Relaxed structures: InS

Biaxial strain was applied to InS in the (010) plane. Positive strain is tensile. The atoms and the rest of the lattice relaxed, so that the only stress is the imposed one.

InS (C2/m), +1% biaxial strain in the (010) plane, relaxed in PBE+D3(BJ) (Quantum ESPRESSO):
{"group": "C2/m", "cell": {"a": 11.788, "b": 3.943, "c": 4.286, "beta": 110.97}, "sites": [["In", "4i", 0.1178, 0, 0.9943], ["S", "4i", 0.1554, 0.5, 0.6458]]}

InS (C2/m), +2% biaxial strain in the (010) plane, relaxed in PBE+D3(BJ) (Quantum ESPRESSO):
{"group": "C2/m", "cell": {"a": 11.905, "b": 3.92, "c": 4.328, "beta": 110.97}, "sites": [["In", "4i", 0.1175, 0, 0.9935], ["S", "4i", 0.1565, 0.5, 0.6488]]}

InS (C2/m), +3% biaxial strain in the (010) plane, relaxed in PBE+D3(BJ) (Quantum ESPRESSO):
{"group": "C2/m", "cell": {"a": 12.022, "b": 3.899, "c": 4.37, "beta": 110.97}, "sites": [["In", "4i", 0.1172, 0, 0.9925], ["S", "4i", 0.1576, 0.5, 0.6518]]}

InS (C2/m), +3% biaxial strain in the (010) plane, other dimensions held, relaxed in PBE+D3(BJ) (Quantum ESPRESSO):
{"group": "C2/m", "cell": {"a": 12.022, "b": 3.969, "c": 4.37, "beta": 110.97}, "sites": [["In", "4i", 0.1173, 0, 0.9897], ["S", "4i", 0.1576, 0.5, 0.6546]]}
